Relaxed structures: Sr2CaInN

In Sr2CaInN, every N atom was replaced by C or O. Each began in the structure of Sr2CaInN, and the atoms and the lattice relaxed within its symmetry.

Sr2CaInN (P4/mmm), relaxed in WC (Quantum ESPRESSO):
{"group": "P4/mmm", "cell": {"a": 5.262, "c": 4.822}, "sites": [["Ca", "1a", 0, 0, 0], ["In", "1c", 0.5, 0.5, 0], ["N", "1b", 0, 0, 0.5], ["Sr", "2e", 0, 0.5, 0.5]]}

Sr2CaInN (P4/mmm), relaxed in LAK (VASP):
{"group": "P4/mmm", "cell": {"a": 5.367, "c": 4.958}, "sites": [["Ca", "1a", 0, 0, 0], ["In", "1c", 0.5, 0.5, 0], ["N", "1b", 0, 0, 0.5], ["Sr", "2e", 0, 0.5, 0.5]]}

Sr2CaInN (P4/mmm), relaxed in MS-PBEl (VASP):
{"group": "P4/mmm", "cell": {"a": 5.37, "c": 4.963}, "sites": [["Ca", "1a", 0, 0, 0], ["In", "1c", 0.5, 0.5, 0], ["N", "1b", 0, 0, 0.5], ["Sr", "2e", 0, 0.5, 0.5]]}

Sr2CaInN (P4/mmm), relaxed in HSE12s (our DFT code):
{"group": "P4/mmm", "cell": {"a": 5.338, "c": 4.873}, "sites": [["Ca", "1a", 0, 0, 0], ["In", "1c", 0.5, 0.5, 0], ["N", "1b", 0, 0, 0.5], ["Sr", "2e", 0, 0.5, 0.5]]}

Sr2CaInC (P4/mmm), relaxed in PBEsol (our DFT code):
{"group": "P4/mmm", "cell": {"a": 5.367, "c": 5.057}, "sites": [["C", "1b", 0, 0, 0.5], ["Ca", "1a", 0, 0, 0], ["In", "1c", 0.5, 0.5, 0], ["Sr", "2e", 0, 0.5, 0.5]]}

Sr2CaInC (P4/mmm), relaxed in HSE06 (our DFT code):
{"group": "P4/mmm", "cell": {"a": 5.492, "c": 5.116}, "sites": [["C", "1b", 0, 0, 0.5], ["Ca", "1a", 0, 0, 0], ["In", "1c", 0.5, 0.5, 0], ["Sr", "2e", 0, 0.5, 0.5]]}

Sr2CaInC (P4/mmm), relaxed in HSE12s (our DFT code):
{"group": "P4/mmm", "cell": {"a": 5.494, "c": 5.122}, "sites": [["C", "1b", 0, 0, 0.5], ["Ca", "1a", 0, 0, 0], ["In", "1c", 0.5, 0.5, 0], ["Sr", "2e", 0, 0.5, 0.5]]}

Sr2CaInC (P4/mmm), relaxed in WC (SIESTA):
{"group": "P4/mmm", "cell": {"a": 5.391, "c": 5.034}, "sites": [["C", "1b", 0, 0, 0.5], ["Ca", "1a", 0, 0, 0], ["In", "1c", 0.5, 0.5, 0], ["Sr", "2e", 0, 0.5, 0.5]]}

Sr2CaInO (P4/mmm), relaxed in PBEsol (our DFT code):
{"group": "P4/mmm", "cell": {"a": 5.263, "c": 4.64}, "sites": [["Ca", "1a", 0, 0, 0], ["In", "1c", 0.5, 0.5, 0], ["O", "1b", 0, 0, 0.5], ["Sr", "2e", 0, 0.5, 0.5]]}

Sr2CaInO (P4/mmm), relaxed in WC (Quantum ESPRESSO):
{"group": "P4/mmm", "cell": {"a": 5.255, "c": 4.641}, "sites": [["Ca", "1a", 0, 0, 0], ["In", "1c", 0.5, 0.5, 0], ["O", "1b", 0, 0, 0.5], ["Sr", "2e", 0, 0.5, 0.5]]}

Sr2CaInO (P4/mmm), relaxed in LAK (VASP):
{"group": "P4/mmm", "cell": {"a": 5.379, "c": 4.737}, "sites": [["Ca", "1a", 0, 0, 0], ["In", "1c", 0.5, 0.5, 0], ["O", "1b", 0, 0, 0.5], ["Sr", "2e", 0, 0.5, 0.5]]}

Sr2CaInO (P4/mmm), relaxed in MS-PBEl (VASP):
{"group": "P4/mmm", "cell": {"a": 5.383, "c": 4.745}, "sites": [["Ca", "1a", 0, 0, 0], ["In", "1c", 0.5, 0.5, 0], ["O", "1b", 0, 0, 0.5], ["Sr", "2e", 0, 0.5, 0.5]]}

Sr2CaInO (P4/mmm), relaxed in HSE06 (our DFT code):
{"group": "P4/mmm", "cell": {"a": 5.366, "c": 4.643}, "sites": [["Ca", "1a", 0, 0, 0], ["In", "1c", 0.5, 0.5, 0], ["O", "1b", 0, 0, 0.5], ["Sr", "2e", 0, 0.5, 0.5]]}

Sr2CaInO (P4/mmm), relaxed in HSE12s (our DFT code):
{"group": "P4/mmm", "cell": {"a": 5.358, "c": 4.64}, "sites": [["Ca", "1a", 0, 0, 0], ["In", "1c", 0.5, 0.5, 0], ["O", "1b", 0, 0, 0.5], ["Sr", "2e", 0, 0.5, 0.5]]}
